Relaxed structures: InN

In InN, one In atom in 18 was replaced by Mg or Al. All runs used one cell of 36 atoms, in which the atoms and the lattice relaxed.

Mg substituting for In in InN (P63mc), 1 in 18, relaxed in r2SCAN (VASP):
{"group": "R3m", "cell": {"a": 10.619, "c": 17.13}, "sites": [["In", "3a", 0, 0, 0.6093], ["In", "3a", 0, 0, 0.9439], ["In", "9b", 0.1096, 0.2193, 0.4425], ["In", "9b", 0.1106, 0.2211, 0.1129], ["In", "9b", 0.1109, 0.5554, 0.4434], ["In", "18c", 0.0007, 0.331, 0.2767], ["Mg", "3a", 0, 0, 0.2776], ["N", "3a", 0, 0, 0.0698], ["N", "3a", 0, 0, 0.4006], ["N", "3a", 0, 0, 0.7362], ["N", "9b", 0.1083, 0.2166, 0.2384], ["N", "9b", 0.1101, 0.555, 0.2366], ["N", "9b", 0.1109, 0.2219, 0.9032], ["N", "18c", 0.0003, 0.3329, 0.0703]]}

Al substituting for In in InN (P63mc), 1 in 18, relaxed in r2SCAN (VASP):
{"group": "R3m", "cell": {"a": 10.573, "c": 17.068}, "sites": [["Al", "3a", 0, 0, 0.2782], ["In", "3a", 0, 0, 0.6104], ["In", "3a", 0, 0, 0.9433], ["In", "9b", 0.1094, 0.2187, 0.1135], ["In", "9b", 0.1094, 0.2187, 0.4411], ["In", "9b", 0.1108, 0.5554, 0.4433], ["In", "18c", 0.0039, 0.3367, 0.9436], ["N", "3a", 0, 0, 0.0691], ["N", "3a", 0, 0, 0.3911], ["N", "3a", 0, 0, 0.7365], ["N", "9b", 0.1001, 0.2002, 0.2418], ["N", "9b", 0.1108, 0.5554, 0.2356], ["N", "9b", 0.111, 0.5555, 0.5696], ["N", "18c", 0.0007, 0.3352, 0.7374]]}

Al substituting for In in InN (P63mc), 1 in 18, relaxed in PBE (VASP):
{"group": "R3m", "cell": {"a": 10.665, "c": 17.252}, "sites": [["Al", "3a", 0, 0, 0.9448], ["In", "3a", 0, 0, 0.2771], ["In", "3a", 0, 0, 0.6102], ["In", "9b", 0.1094, 0.2187, 0.1079], ["In", "9b", 0.1094, 0.2188, 0.7803], ["In", "9b", 0.1108, 0.5554, 0.1101], ["In", "18c", 0.0039, 0.3367, 0.6104], ["N", "3a", 0, 0, 0.0576], ["N", "3a", 0, 0, 0.403], ["N", "3a", 0, 0, 0.7358], ["N", "9b", 0.1001, 0.2001, 0.9083], ["N", "9b", 0.1108, 0.5554, 0.9022], ["N", "9b", 0.1111, 0.5555, 0.2362], ["N", "18c", 0.0007, 0.3352, 0.404]]}
